Relaxed structures: Ga5Al3As6Sb2

One point defect at a time was put into Ga5Al3As6Sb2: Ga vacancy (site 2 of 5); Ga-on-Sb antisite (next to 1 Al and 3 Ga). The perfect cell has 32 atoms. Its lattice was held, and the atoms relaxed.

Ga5Al3As6Sb2 (Pm), relaxed in PBEsol (our DFT code):
{"group": "Pm", "cell": {"a": 8.189, "b": 4.093, "c": 12.213, "beta": 109.57}, "sites": [["Al", "1a", 0.7454, 0, 0.4992], ["Al", "1a", 0.9952, 0, 0.0148], ["Al", "1b", 0.3767, 0.5, 0.2453], ["As", "1a", 0.4403, 0, 0.3656], ["As", "1a", 0.6967, 0, 0.8795], ["As", "1a", 0.9328, 0, 0.3756], ["As", "1b", 0.0613, 0.5, 0.1348], ["As", "1b", 0.5678, 0.5, 0.1246], ["As", "1b", 0.8028, 0.5, 0.6209], ["Ga", "1a", 0.247, 0, 0.4828], ["Ga", "1a", 0.5149, 0, 0.0033], ["Ga", "1b", 0.1079, 0.5, 0.7416], ["Ga", "1b", 0.6391, 0.5, 0.7576], ["Ga", "1b", 0.8718, 0.5, 0.255], ["Sb", "1a", 0.1853, 0, 0.8792], ["Sb", "1b", 0.3149, 0.5, 0.6202]]}

Ga5Al3As6Sb2 (Pm), relaxed in N12 (VASP):
{"group": "Pm", "cell": {"a": 8.155, "b": 4.076, "c": 12.173, "beta": 109.56}, "sites": [["Al", "1a", 0.7445, 0, 0.4978], ["Al", "1a", 0.9962, 0, 0.0152], ["Al", "1b", 0.3769, 0.5, 0.2458], ["As", "1a", 0.4399, 0, 0.3653], ["As", "1a", 0.6987, 0, 0.8808], ["As", "1a", 0.9323, 0, 0.3754], ["As", "1b", 0.0627, 0.5, 0.1343], ["As", "1b", 0.5669, 0.5, 0.1254], ["As", "1b", 0.8016, 0.5, 0.619], ["Ga", "1a", 0.247, 0, 0.4834], ["Ga", "1a", 0.5143, 0, 0.0037], ["Ga", "1b", 0.1064, 0.5, 0.7411], ["Ga", "1b", 0.641, 0.5, 0.7581], ["Ga", "1b", 0.872, 0.5, 0.2543], ["Sb", "1a", 0.1839, 0, 0.8791], ["Sb", "1b", 0.3157, 0.5, 0.6211]]}

A neutral Ga vacancy (site 2 of 5) in Ga5Al3As6Sb2 (Pm), 32-atom cell, relaxed in PBEsol (our DFT code):
31
Lattice="0 -8.1863 0 8.1892 0 0.0011 -4.093 4.0932 11.5063" pbc="T T T"
Ga 4.168 -4.093 0.123
Al 8.144 0 0.107
Al 8.033 -4.093 0.163
As 4.02 -6.276 1.237
As 4.02 -1.91 1.237
As -0.074 -6.155 1.53
As -0.074 -2.031 1.53
Ga 5.983 -6.195 2.792
Al 2.082 -6.141 2.788
Al 2.082 -2.045 2.788
Ga 5.983 -1.991 2.792
As 2.078 -4.093 4.199
As 6.018 -4.093 4.187
As 2.115 0 4.232
As 6.062 0 4.279
Ga -0.036 -4.093 5.47
Ga 0.008 0 5.52
Al 4.047 -4.093 5.732
Al 4.088 0 5.8
Sb 0.065 -2.064 7.142
Sb 0.065 2.064 7.142
As 4.112 -2.085 7.209
As 4.112 2.085 7.209
Ga -2.064 -2.157 8.654
Ga -2.064 2.157 8.654
Ga 2.175 -2.109 8.767
Ga 2.175 2.109 8.767
Sb -2.087 0 10.144
As 2.044 0 10.105
As 2.018 -4.093 10.21
Sb -1.589 -4.093 10.557

A neutral Ga-on-Sb antisite (next to 1 Al and 3 Ga) in Ga5Al3As6Sb2 (Pm), 32-atom cell, relaxed in PBEsol (our DFT code):
32
Lattice="0 -8.1863 0 8.1892 0 0.0011 -4.093 4.0932 11.5063" pbc="T T T"
Ga 4.21 0 0.048
Al -0.036 -4.093 0.124
Al 8.107 0 0.158
As 4.157 -6.129 1.424
As 4.157 -2.058 1.424
As -0.027 -6.133 1.524
As -0.027 -2.053 1.524
Al 2.096 -6.141 2.812
Al 2.096 -2.045 2.812
Ga 6.112 -6.145 2.924
Ga 6.112 -2.041 2.924
As 2.097 -4.093 4.203
As 2.108 0 4.204
As 6.101 -4.093 4.309
As 6.12 0 4.332
Ga 0.029 -4.093 5.56
Ga 0.064 0 5.575
Al 4.056 -4.093 5.732
Al 4.057 0 5.741
As 4.027 -2.051 7.141
As 4.027 2.051 7.141
Sb -0.004 -2.047 7.185
Sb -0.004 2.047 7.185
Ga -2.205 -1.917 8.599
Ga -2.205 1.917 8.599
Ga 2.128 -2.045 8.717
Ga 2.128 2.045 8.717
Sb -2.063 -4.093 10.095
As 2.111 -4.093 10.121
Ga -2.039 0 10.149
As 2.114 0 10.113
Ga 0.022 0 11.497

A neutral Ga-on-Sb antisite (next to 1 Al and 3 Ga) in Ga5Al3As6Sb2 (Pm), 32-atom cell, relaxed in N12 (VASP):
32
Lattice="0 -8.1516 0 8.1555 0 0.0008 -4.0766 4.0758 11.4703" pbc="T T T"
Ga 4.188 0 0.055
Al -0.046 -4.076 0.152
Al 8.08 0 0.161
As 4.125 -6.103 1.43
As 4.125 -2.049 1.43
As -0.019 -6.112 1.521
As -0.019 -2.04 1.521
Al 2.083 -6.116 2.811
Al 2.083 -2.035 2.811
Ga 6.083 -6.119 2.912
Ga 6.083 -2.033 2.912
As 2.091 -4.076 4.182
As 2.095 0 4.187
As 6.075 -4.076 4.297
As 6.084 0 4.318
Ga 0.035 -4.076 5.545
Ga 0.055 0 5.559
Al 4.04 -4.076 5.697
Al 4.035 0 5.708
As 4.009 -2.043 7.093
As 4.009 2.043 7.093
Sb 0.01 -2.039 7.164
Sb 0.01 2.039 7.164
Ga -2.195 -1.917 8.548
Ga -2.195 1.917 8.548
Ga 2.137 -2.038 8.696
Ga 2.137 2.038 8.696
Sb -2.065 -4.076 10.066
As 2.113 -4.076 10.106
Ga -2.058 0 10.125
As 2.125 0 10.094
Ga 0.026 0 11.466

A neutral Ga-on-Sb antisite (next to 1 Al and 3 Ga) in Ga5Al3As6Sb2 (Pm), 32-atom cell, relaxed in r2SCAN (our DFT code):
32
Lattice="0 -8.1971 0 8.201 0 0.001 -4.0991 4.0985 11.5377" pbc="T T T"
Al -0.044 -4.099 0.13
Ga 4.214 0 0.053
Al 8.114 0 0.159
As 4.159 -6.137 1.435
As 4.159 -2.06 1.435
As -0.02 -6.142 1.527
As -0.02 -2.055 1.527
Al 2.099 -6.15 2.828
Al 2.099 -2.047 2.828
Ga 6.123 -6.15 2.927
Ga 6.123 -2.047 2.927
As 2.1 -4.099 4.218
As 2.111 0 4.219
As 6.11 -4.099 4.32
As 6.127 0 4.337
Ga 0.027 -4.099 5.577
Ga 0.059 0 5.587
Al 4.063 -4.099 5.747
Al 4.065 0 5.754
As 4.037 -2.053 7.156
Sb 0.001 -2.047 7.2
Sb 0.001 2.047 7.2
As 4.037 2.053 7.156
Ga -2.204 -1.929 8.616
Ga -2.204 1.929 8.616
Ga 2.135 -2.047 8.74
Ga 2.135 2.047 8.74
Sb -2.071 -4.099 10.129
As 2.118 0 10.144
As 2.112 -4.099 10.153
Ga -2.047 0 10.165
Ga 0.01 0 11.531
